Computed properties of CaW6O18 (P6/mmm)

CaW6O18 was derived from BaW6O18 (P31m) by replacing Ba by Ca.

VASP relaxed the cell in PBEsol, with PBE PAW potentials (O, Ca_sv, W_sv), a 520 eV cutoff, Gaussian smearing of 0.1 eV. A copy was also relaxed with the machine-learned potential PET-MAD-S 1.6.

Computing times, on virtual CPUs of a shared server
Method | k-points | One run
PBEsol (VASP) | 5×5×5 | 3.1 min on 4 CPUs
PET-MAD-S 1.6 | n/a | under 1 s on 1 CPU
One run is the wall time to compute the 25-atom cell from scratch, at fixed geometry with those k-points, plus any analysis of its bands, orbitals and charges, which differs between methods.

A machine-learned potential finds that this structure, once disturbed, distorts and gains at least 13 meV per atom. The density of states is a broadened average over interpolated bands, and can be 20% or more from the value at the Fermi level itself.

Property | Method and value
Formation energy (eV/atom) | PBEsol gives −2.287
Volume per atom (Å³) | PBEsol gives 14.40, PET-MAD-S 1.6 gives 14.28
Density of states within 0.4 eV of E_F (states/eV per atom) | PBEsol gives 0.18

It has no band gap in PBEsol, and the states at the Fermi level are mainly W d.

At 0 K, PET-MAD-S 1.6 finds it unstable, with imaginary vibration at the zone centre (down to 161i cm⁻¹).

data_CaW6O18
_symmetry_space_group_name_H-M 'P6/mmm'
_symmetry_Int_Tables_number 191
_cell_length_a 7.384
_cell_length_b 7.384
_cell_length_c 7.621
_cell_angle_alpha 90
_cell_angle_beta 90
_cell_angle_gamma 120
loop_
_atom_site_label
_atom_site_fract_x
_atom_site_fract_y
_atom_site_fract_z
O1 0 0.5 0.2524
O2 0.2133 0.4266 0
O3 0.2049 0.4099 0.5
Ca1 0 0 0.5
W1 0 0.5 0.5
W2 0 0.5 0